Li2Cu3F6 (C2/m)

The starting structure is that of Li2Ag3F6 (C2/m), with Ag replaced by Cu.

Method
VASP relaxed the cell in PBE, with PBE PAW potentials (Li_sv, F, Cu), a 520 eV cutoff, Gaussian smearing of 0.1 eV. A copy was also relaxed with the machine-learned potential SevenNet-0.

Computing times, on virtual CPUs of a shared server
Method | k-points | One run
PBE (VASP) | 8×8×4 | 4.8 min on 8 CPUs
SevenNet-0 | n/a | under 1 s on 1 CPU
One run is the wall time to compute the 11-atom cell from scratch, at fixed geometry with those k-points, plus any analysis of its bands, orbitals and charges, which differs between methods.

A machine-learned potential finds that this structure, once disturbed, distorts and gains at least 87 meV per atom. PBE often misses the gap of magnetic compounds like this one. The spins were started parallel, and another order may lie lower.

Structure
The crystal is monoclinic, C2/m (No. 12), with a = 5.918 Å, b = 5.539 Å, c = 8.633 Å, β = 101.6°. Its sites are Li 4i (0.631, 0, 0.214); F 8j (0.438, 0.272, 0.167), 4i (0.267, 0, 0.573); Cu 2a (0, 0, 0), 4i (0.096, 0, 0.362). Li has 5 F at 1.82 to 2.31 Å; Cu has 4 F at 1.90 to 2.33 Å.

Properties
Method | Formation energy (eV/atom) | Spin moment per atom (μB) | Volume per atom (Å³)
PBE | −1.753 | 0.09 | 12.60
SevenNet-0 | −1.746 | n/a | 12.15

It has no band gap in PBE. Local-orbital PBEsol in the program SIESTA disagrees on the volume per atom, giving 11.02 Å³.

Stability
At 0 K, SevenNet-0 finds it unstable, with imaginary vibration at the zone centre (down to 90i cm⁻¹).